Relaxed structures: RuSe2

The crystal structure of RuSe2 was changed from pyrite to Pnnm, trigonal prismatic (2H) or octahedral (1T). The composition was held, and the atoms and the lattice relaxed within each structure's symmetry.

RuSe2 (Pnnm), relaxed in PBE+D3(BJ) (VASP):
{"group": "Pnnm", "cell": {"a": 4.862, "b": 5.961, "c": 3.754}, "sites": [["Ru", "2a", 0, 0, 0], ["Se", "4g", 0.2105, 0.3731, 0]]}
